Relaxed structures: CaZr2Ir2

In CaZr2Ir2, every Ir atom was replaced by Co, Ni or Ru. Each began in the structure of CaZr2Ir2, and the atoms and the lattice relaxed within its symmetry.

CaZr2Ir2 (I4/mmm), relaxed in rev-vdW-DF2 (VASP):
{"group": "I4/mmm", "cell": {"a": 4.487, "c": 11.074}, "sites": [["Ca", "2a", 0, 0, 0], ["Ir", "4e", 0, 0, 0.3837], ["Zr", "4d", 0, 0.5, 0.25]]}

CaZr2Ir2 (I4/mmm), relaxed in r2SCAN+rVV10 (our DFT code):
{"group": "I4/mmm", "cell": {"a": 4.494, "c": 10.995}, "sites": [["Ca", "2a", 0, 0, 0], ["Ir", "4e", 0, 0, 0.3842], ["Zr", "4d", 0, 0.5, 0.25]]}

CaZr2Ir2 (I4/mmm), relaxed in HISS (our DFT code):
{"group": "I4/mmm", "cell": {"a": 4.491, "c": 11.048}, "sites": [["Ca", "2a", 0, 0, 0], ["Ir", "4e", 0, 0, 0.3844], ["Zr", "4d", 0, 0.5, 0.25]]}

CaZr2Co2 (I4/mmm), relaxed in PBEsol (our DFT code):
{"group": "I4/mmm", "cell": {"a": 4.354, "c": 10.173}, "sites": [["Ca", "2a", 0, 0, 0], ["Co", "4e", 0, 0, 0.3884], ["Zr", "4d", 0, 0.5, 0.25]]}

CaZr2Co2 (I4/mmm), relaxed in rev-vdW-DF2 (VASP):
{"group": "I4/mmm", "cell": {"a": 4.369, "c": 10.285}, "sites": [["Ca", "2a", 0, 0, 0], ["Co", "4e", 0, 0, 0.3887], ["Zr", "4d", 0, 0.5, 0.25]]}

CaZr2Co2 (I4/mmm), relaxed in r2SCAN+rVV10 (our DFT code):
{"group": "I4/mmm", "cell": {"a": 4.389, "c": 10.161}, "sites": [["Ca", "2a", 0, 0, 0], ["Co", "4e", 0, 0, 0.3893], ["Zr", "4d", 0, 0.5, 0.25]]}

CaZr2Co2 (I4/mmm), relaxed in r2SCAN-L (VASP):
{"group": "I4/mmm", "cell": {"a": 4.391, "c": 10.346}, "sites": [["Ca", "2a", 0, 0, 0], ["Co", "4e", 0, 0, 0.3897], ["Zr", "4d", 0, 0.5, 0.25]]}

CaZr2Co2 (I4/mmm), relaxed in HISS (our DFT code):
{"group": "I4/mmm", "cell": {"a": 4.378, "c": 10.257}, "sites": [["Ca", "2a", 0, 0, 0], ["Co", "4e", 0, 0, 0.3874], ["Zr", "4d", 0, 0.5, 0.25]]}

CaZr2Co2 (I4/mmm), relaxed in HSE06 (our DFT code):
{"group": "I4/mmm", "cell": {"a": 4.381, "c": 10.279}, "sites": [["Ca", "2a", 0, 0, 0], ["Co", "4e", 0, 0, 0.3876], ["Zr", "4d", 0, 0.5, 0.25]]}

CaZr2Ni2 (I4/mmm), relaxed in PBEsol (our DFT code):
{"group": "I4/mmm", "cell": {"a": 4.479, "c": 9.822}, "sites": [["Ca", "2a", 0, 0, 0], ["Ni", "4e", 0, 0, 0.3824], ["Zr", "4d", 0, 0.5, 0.25]]}

CaZr2Ni2 (I4/mmm), relaxed in rev-vdW-DF2 (VASP):
{"group": "I4/mmm", "cell": {"a": 4.494, "c": 9.962}, "sites": [["Ca", "2a", 0, 0, 0], ["Ni", "4e", 0, 0, 0.3828], ["Zr", "4d", 0, 0.5, 0.25]]}

CaZr2Ni2 (I4/mmm), relaxed in r2SCAN+rVV10 (our DFT code):
{"group": "I4/mmm", "cell": {"a": 4.524, "c": 9.752}, "sites": [["Ca", "2a", 0, 0, 0], ["Ni", "4e", 0, 0, 0.383], ["Zr", "4d", 0, 0.5, 0.25]]}

CaZr2Ni2 (I4/mmm), relaxed in r2SCAN-L (VASP):
{"group": "I4/mmm", "cell": {"a": 4.509, "c": 10.064}, "sites": [["Ca", "2a", 0, 0, 0], ["Ni", "4e", 0, 0, 0.3839], ["Zr", "4d", 0, 0.5, 0.25]]}

CaZr2Ni2 (I4/mmm), relaxed in HISS (our DFT code):
{"group": "I4/mmm", "cell": {"a": 4.544, "c": 9.748}, "sites": [["Ca", "2a", 0, 0, 0], ["Ni", "4e", 0, 0, 0.3811], ["Zr", "4d", 0, 0.5, 0.25]]}

CaZr2Ni2 (I4/mmm), relaxed in HSE06 (our DFT code):
{"group": "I4/mmm", "cell": {"a": 4.527, "c": 9.876}, "sites": [["Ca", "2a", 0, 0, 0], ["Ni", "4e", 0, 0, 0.3812], ["Zr", "4d", 0, 0.5, 0.25]]}

CaZr2Ru2 (I4/mmm), relaxed in PBEsol (our DFT code):
{"group": "I4/mmm", "cell": {"a": 4.396, "c": 11.089}, "sites": [["Ca", "2a", 0, 0, 0], ["Ru", "4e", 0, 0, 0.3863], ["Zr", "4d", 0, 0.5, 0.25]]}

CaZr2Ru2 (I4/mmm), relaxed in rev-vdW-DF2 (VASP):
{"group": "I4/mmm", "cell": {"a": 4.413, "c": 11.192}, "sites": [["Ca", "2a", 0, 0, 0], ["Ru", "4e", 0, 0, 0.3871], ["Zr", "4d", 0, 0.5, 0.25]]}

CaZr2Ru2 (I4/mmm), relaxed in r2SCAN+rVV10 (our DFT code):
{"group": "I4/mmm", "cell": {"a": 4.414, "c": 11.194}, "sites": [["Ca", "2a", 0, 0, 0], ["Ru", "4e", 0, 0, 0.3872], ["Zr", "4d", 0, 0.5, 0.25]]}

CaZr2Ru2 (I4/mmm), relaxed in r2SCAN-L (VASP):
{"group": "I4/mmm", "cell": {"a": 4.438, "c": 11.303}, "sites": [["Ca", "2a", 0, 0, 0], ["Ru", "4e", 0, 0, 0.3871], ["Zr", "4d", 0, 0.5, 0.25]]}

CaZr2Ru2 (I4/mmm), relaxed in HISS (our DFT code):
{"group": "I4/mmm", "cell": {"a": 4.406, "c": 11.274}, "sites": [["Ca", "2a", 0, 0, 0], ["Ru", "4e", 0, 0, 0.3862], ["Zr", "4d", 0, 0.5, 0.25]]}

CaZr2Ru2 (I4/mmm), relaxed in HSE06 (our DFT code):
{"group": "I4/mmm", "cell": {"a": 4.411, "c": 11.247}, "sites": [["Ca", "2a", 0, 0, 0], ["Ru", "4e", 0, 0, 0.3862], ["Zr", "4d", 0, 0.5, 0.25]]}

CaZr2Ni2 (I4/mmm), held on the lattice of CaZr2Ir2, relaxed in r2SCAN (our DFT code):
{"group": "I4/mmm", "cell": {"a": 4.51, "c": 11.023}, "sites": [["Ca", "2a", 0, 0, 0], ["Ni", "4e", 0, 0, 0.3802], ["Zr", "4d", 0, 0.5, 0.25]]}

CaZr2Ni2 (I4/mmm), held on the lattice of CaZr2Ir2, relaxed in PBEsol (our DFT code):
{"group": "I4/mmm", "cell": {"a": 4.47, "c": 10.969}, "sites": [["Ca", "2a", 0, 0, 0], ["Ni", "4e", 0, 0, 0.3808], ["Zr", "4d", 0, 0.5, 0.25]]}

CaZr2Ni2 (I4/mmm), held on the lattice of CaZr2Ir2, relaxed in rev-vdW-DF2 (VASP):
{"group": "I4/mmm", "cell": {"a": 4.487, "c": 11.074}, "sites": [["Ca", "2a", 0, 0, 0], ["Ni", "4e", 0, 0, 0.3808], ["Zr", "4d", 0, 0.5, 0.25]]}

CaZr2Ni2 (I4/mmm), held on the lattice of CaZr2Ir2, relaxed in r2SCAN+rVV10 (our DFT code):
{"group": "I4/mmm", "cell": {"a": 4.494, "c": 10.995}, "sites": [["Ca", "2a", 0, 0, 0], ["Ni", "4e", 0, 0, 0.3811], ["Zr", "4d", 0, 0.5, 0.25]]}

CaZr2Ni2 (I4/mmm), held on the lattice of CaZr2Ir2, relaxed in r2SCAN-L (VASP):
{"group": "I4/mmm", "cell": {"a": 4.51, "c": 11.115}, "sites": [["Ca", "2a", 0, 0, 0], ["Ni", "4e", 0, 0, 0.3807], ["Zr", "4d", 0, 0.5, 0.25]]}

CaZr2Ni2 (I4/mmm), held on the lattice of CaZr2Ir2, relaxed in HISS (our DFT code):
{"group": "I4/mmm", "cell": {"a": 4.491, "c": 11.048}, "sites": [["Ca", "2a", 0, 0, 0], ["Ni", "4e", 0, 0, 0.3769], ["Zr", "4d", 0, 0.5, 0.25]]}

CaZr2Ni2 (I4/mmm), held on the lattice of CaZr2Ir2, relaxed in HSE06 (our DFT code):
{"group": "I4/mmm", "cell": {"a": 4.494, "c": 11.048}, "sites": [["Ca", "2a", 0, 0, 0], ["Ni", "4e", 0, 0, 0.3772], ["Zr", "4d", 0, 0.5, 0.25]]}
